Relaxed structures: AuIn4Sb

Superlattices of AuIn4Sb and AuSn4Sb were built with (11-20) interfaces. Each has n planes of In and then n of Sn, and n was varied. Indices refer to the conventional cell of the ordered crystal (R-3m). Each stands free: its atoms and lattice relaxed, so the two kinds of layer share one in-plane lattice. The two pure crystals are given unstrained, in the same structure.

AuIn4Sb (R-3m), relaxed in PBEsol:
{"group": "R-3m", "cell": {"a": 4.619, "c": 26.081}, "sites": [["Au", "3a", 0, 0, 0], ["In", "6c", 0, 0, 0.1088], ["In", "6c", 0, 0, 0.3702], ["Sb", "3b", 0, 0, 0.5]]}

AuIn4Sb (R-3m), relaxed in r2SCAN+D3(BJ)-ATM:
{"group": "R-3m", "cell": {"a": 4.609, "c": 26.332}, "sites": [["Au", "3a", 0, 0, 0], ["In", "6c", 0, 0, 0.1081], ["In", "6c", 0, 0, 0.3702], ["Sb", "3b", 0, 0, 0.5]]}

AuIn2Sn2Sb (P2/m), 1 + 1 superlattice, unstable to distortion according to a learned potential, relaxed in PBEsol:
{"group": "P2/m", "cell": {"a": 7.92, "b": 4.495, "c": 9.517, "beta": 106.11}, "sites": [["Au", "1a", 0, 0, 0], ["Au", "1e", 0.5, 0.5, 0], ["In", "2n", 0.1298, 0.5, 0.8818], ["In", "2n", 0.3888, 0.5, 0.6747], ["Sb", "1f", 0, 0.5, 0.5], ["Sb", "1g", 0.5, 0, 0.5], ["Sn", "2m", 0.1077, 0, 0.3184], ["Sn", "2m", 0.3706, 0, 0.1172]]}

AuIn2Sn2Sb (P2/m), 1 + 1 superlattice, unstable to distortion according to a learned potential, relaxed in r2SCAN+D3(BJ)-ATM:
{"group": "P2/m", "cell": {"a": 7.915, "b": 4.482, "c": 9.577, "beta": 105.3}, "sites": [["Au", "1a", 0, 0, 0], ["Au", "1e", 0.5, 0.5, 0], ["In", "2n", 0.1308, 0.5, 0.8809], ["In", "2n", 0.388, 0.5, 0.6754], ["Sb", "1f", 0, 0.5, 0.5], ["Sb", "1g", 0.5, 0, 0.5], ["Sn", "2m", 0.1082, 0, 0.3167], ["Sn", "2m", 0.3689, 0, 0.1169]]}

AuIn2Sn2Sb (P2/c), 2 + 2 superlattice, unstable to distortion according to a learned potential, relaxed in PBEsol:
{"group": "P2/c", "cell": {"a": 9.511, "b": 9.041, "c": 7.861, "beta": 105.67}, "sites": [["Au", "2e", 0, 0.125, 0.75], ["Au", "2e", 0, 0.3782, 0.25], ["In", "4g", 0.1155, 0.1247, 0.1228], ["In", "4g", 0.3191, 0.1243, 0.863], ["Sb", "2f", 0.5, 0.1172, 0.25], ["Sb", "2f", 0.5, 0.3704, 0.75], ["Sn", "4g", 0.1202, 0.373, 0.6202], ["Sn", "4g", 0.3229, 0.373, 0.3534]]}

AuIn2Sn2Sb (P2/c), 2 + 2 superlattice, unstable to distortion according to a learned potential, relaxed in r2SCAN+D3(BJ)-ATM:
{"group": "P2/c", "cell": {"a": 9.651, "b": 9.018, "c": 7.804, "beta": 105.44}, "sites": [["Au", "2e", 0, 0.1235, 0.75], ["Au", "2e", 0, 0.3797, 0.25], ["In", "4g", 0.1172, 0.1255, 0.1238], ["In", "4g", 0.3187, 0.1242, 0.8613], ["Sb", "2f", 0.5, 0.1176, 0.25], ["Sb", "2f", 0.5, 0.3717, 0.75], ["Sn", "4g", 0.1212, 0.3717, 0.6209], ["Sn", "4g", 0.3206, 0.373, 0.3528]]}

AuSn4Sb (R-3m), unstable to distortion according to a learned potential, relaxed in PBEsol:
{"group": "R-3m", "cell": {"a": 4.291, "c": 30.851}, "sites": [["Au", "3a", 0, 0, 0], ["Sb", "3b", 0, 0, 0.5], ["Sn", "6c", 0, 0, 0.1079], ["Sn", "6c", 0, 0, 0.375]]}

AuSn4Sb (R-3m), unstable to distortion according to a learned potential, relaxed in r2SCAN+D3(BJ)-ATM:
{"group": "R-3m", "cell": {"a": 4.29, "c": 31.138}, "sites": [["Au", "3a", 0, 0, 0], ["Sb", "3b", 0, 0, 0.5], ["Sn", "6c", 0, 0, 0.1082], ["Sn", "6c", 0, 0, 0.375]]}
